Relaxed structures: MnFeB8

In MnFeB8, every Fe atom was replaced by Cr or Re. Each began in the structure of MnFeB8, and the atoms and the lattice relaxed within its symmetry.

MnFeB8 (P2/m), spin-polarized, relaxed in SCAN+rVV10 (VASP):
{"group": "P2/m", "cell": {"a": 4.539, "b": 2.966, "c": 5.272, "beta": 90.08}, "sites": [["B", "2m", 0.1632, 0, 0.3711], ["B", "2m", 0.2429, 0, 0.6871], ["B", "2n", 0.2555, 0.5, 0.1849], ["B", "2n", 0.3341, 0.5, 0.8712], ["Fe", "1a", 0, 0, 0], ["Mn", "1h", 0.5, 0.5, 0.5]]}

MnFeB8 (P2/m), spin-polarized, relaxed in HSEsol (our DFT code):
{"group": "P2/m", "cell": {"a": 4.477, "b": 2.955, "c": 5.262, "beta": 90.05}, "sites": [["B", "2m", 0.1655, 0, 0.3723], ["B", "2m", 0.2423, 0, 0.6886], ["B", "2n", 0.256, 0.5, 0.1858], ["B", "2n", 0.3317, 0.5, 0.8731], ["Fe", "1a", 0, 0, 0], ["Mn", "1h", 0.5, 0.5, 0.5]]}

MnCrB8 (P2/m), spin-polarized, relaxed in r2SCAN (our DFT code):
{"group": "P2/m", "cell": {"a": 4.65, "b": 2.893, "c": 5.389, "beta": 90.09}, "sites": [["B", "2m", 0.1656, 0, 0.6306], ["B", "2m", 0.2314, 0, 0.3191], ["B", "2n", 0.2707, 0.5, 0.8163], ["B", "2n", 0.3362, 0.5, 0.1318], ["Cr", "1a", 0, 0, 0], ["Mn", "1h", 0.5, 0.5, 0.5]]}

MnCrB8 (P2/m), spin-polarized, relaxed in SCAN+rVV10 (VASP):
{"group": "P2/m", "cell": {"a": 4.641, "b": 2.885, "c": 5.379, "beta": 90.09}, "sites": [["B", "2m", 0.1664, 0, 0.63], ["B", "2m", 0.2321, 0, 0.3191], ["B", "2n", 0.2704, 0.5, 0.816], ["B", "2n", 0.3361, 0.5, 0.1314], ["Cr", "1a", 0, 0, 0], ["Mn", "1h", 0.5, 0.5, 0.5]]}

MnCrB8 (P2/m), spin-polarized, relaxed in HSEsol (our DFT code):
{"group": "P2/m", "cell": {"a": 4.588, "b": 2.858, "c": 5.367, "beta": 90.03}, "sites": [["B", "2m", 0.1634, 0, 0.626], ["B", "2m", 0.2345, 0, 0.3167], ["B", "2n", 0.267, 0.5, 0.8139], ["B", "2n", 0.3387, 0.5, 0.1272], ["Cr", "1a", 0, 0, 0], ["Mn", "1h", 0.5, 0.5, 0.5]]}

MnCrB8 (P2/m), spin-polarized, relaxed in HSE06 (our DFT code):
{"group": "P2/m", "cell": {"a": 4.613, "b": 2.873, "c": 5.383, "beta": 90.02}, "sites": [["B", "2m", 0.1637, 0, 0.6262], ["B", "2m", 0.2338, 0, 0.3169], ["B", "2n", 0.2675, 0.5, 0.8141], ["B", "2n", 0.3383, 0.5, 0.1274], ["Cr", "1a", 0, 0, 0], ["Mn", "1h", 0.5, 0.5, 0.5]]}

MnReB8 (P2/m), spin-polarized, relaxed in PBEsol (our DFT code):
{"group": "P2/m", "cell": {"a": 4.748, "b": 2.94, "c": 5.499, "beta": 90.04}, "sites": [["B", "2m", 0.1707, 0, 0.6263], ["B", "2m", 0.243, 0, 0.3255], ["B", "2n", 0.2789, 0.5, 0.8118], ["B", "2n", 0.3442, 0.5, 0.1357], ["Mn", "1h", 0.5, 0.5, 0.5], ["Re", "1a", 0, 0, 0]]}

MnReB8 (P2/m), spin-polarized, relaxed in SCAN+rVV10 (VASP):
{"group": "P2/m", "cell": {"a": 4.759, "b": 2.947, "c": 5.485, "beta": 90.19}, "sites": [["B", "2m", 0.1721, 0, 0.375], ["B", "2m", 0.2439, 0, 0.6763], ["B", "2n", 0.2779, 0.5, 0.1892], ["B", "2n", 0.3454, 0.5, 0.8667], ["Mn", "1h", 0.5, 0.5, 0.5], ["Re", "1a", 0, 0, 0]]}

MnReB8 (P2/m), spin-polarized, relaxed in HSEsol (our DFT code):
{"group": "P2/m", "cell": {"a": 4.722, "b": 2.927, "c": 5.479, "beta": 90.36}, "sites": [["B", "2m", 0.1692, 0, 0.3767], ["B", "2m", 0.2449, 0, 0.6778], ["B", "2n", 0.2769, 0.5, 0.1897], ["B", "2n", 0.3465, 0.5, 0.869], ["Mn", "1h", 0.5, 0.5, 0.5], ["Re", "1a", 0, 0, 0]]}

MnReB8 (P2/m), spin-polarized, relaxed in HSE06 (our DFT code) (doubtful):
{"group": "P2/m", "cell": {"a": 4.751, "b": 2.922, "c": 5.536, "beta": 90.19}, "sites": [["B", "2m", 0.1622, 0, 0.3791], ["B", "2m", 0.2454, 0, 0.6786], ["B", "2n", 0.276, 0.5, 0.1925], ["B", "2n", 0.3509, 0.5, 0.875], ["Mn", "1h", 0.5, 0.5, 0.5], ["Re", "1a", 0, 0, 0]]}

MnReB8 (P2/m), held on the lattice of MnFeB8, spin-polarized, relaxed in r2SCAN (our DFT code):
{"group": "P2/m", "cell": {"a": 4.553, "b": 2.973, "c": 5.284, "beta": 90.07}, "sites": [["B", "2m", 0.1663, 0, 0.3782], ["B", "2m", 0.2531, 0, 0.6774], ["B", "2n", 0.2713, 0.5, 0.1918], ["B", "2n", 0.3478, 0.5, 0.8684], ["Mn", "1h", 0.5, 0.5, 0.5], ["Re", "1a", 0, 0, 0]]}

MnReB8 (P2/m), held on the lattice of MnFeB8, spin-polarized, relaxed in PBEsol (our DFT code):
{"group": "P2/m", "cell": {"a": 4.514, "b": 2.962, "c": 5.286, "beta": 90.05}, "sites": [["B", "2m", 0.1657, 0, 0.3785], ["B", "2m", 0.2552, 0, 0.6775], ["B", "2n", 0.2705, 0.5, 0.1926], ["B", "2n", 0.3476, 0.5, 0.8684], ["Mn", "1h", 0.5, 0.5, 0.5], ["Re", "1a", 0, 0, 0]]}

MnReB8 (P2/m), held on the lattice of MnFeB8, spin-polarized, relaxed in SCAN+rVV10 (VASP):
{"group": "P2/m", "cell": {"a": 4.539, "b": 2.967, "c": 5.272, "beta": 90.08}, "sites": [["B", "2m", 0.167, 0, 0.3791], ["B", "2m", 0.2551, 0, 0.678], ["B", "2n", 0.2708, 0.5, 0.1928], ["B", "2n", 0.3477, 0.5, 0.8687], ["Mn", "1h", 0.5, 0.5, 0.5], ["Re", "1a", 0, 0, 0]]}

MnReB8 (P2/m), held on the lattice of MnFeB8, spin-polarized, relaxed in HSEsol (our DFT code):
{"group": "P2/m", "cell": {"a": 4.477, "b": 2.955, "c": 5.262, "beta": 90.05}, "sites": [["B", "2m", 0.166, 0, 0.3797], ["B", "2m", 0.2557, 0, 0.6788], ["B", "2n", 0.2698, 0.5, 0.1934], ["B", "2n", 0.3479, 0.5, 0.8707], ["Mn", "1h", 0.5, 0.5, 0.5], ["Re", "1a", 0, 0, 0]]}

MnReB8 (P2/m), held on the lattice of MnFeB8, spin-polarized, relaxed in HSE06 (our DFT code):
{"group": "P2/m", "cell": {"a": 4.508, "b": 2.966, "c": 5.279, "beta": 90.04}, "sites": [["B", "2m", 0.1662, 0, 0.3794], ["B", "2m", 0.2545, 0, 0.6787], ["B", "2n", 0.2703, 0.5, 0.1928], ["B", "2n", 0.3479, 0.5, 0.8707], ["Mn", "1h", 0.5, 0.5, 0.5], ["Re", "1a", 0, 0, 0]]}
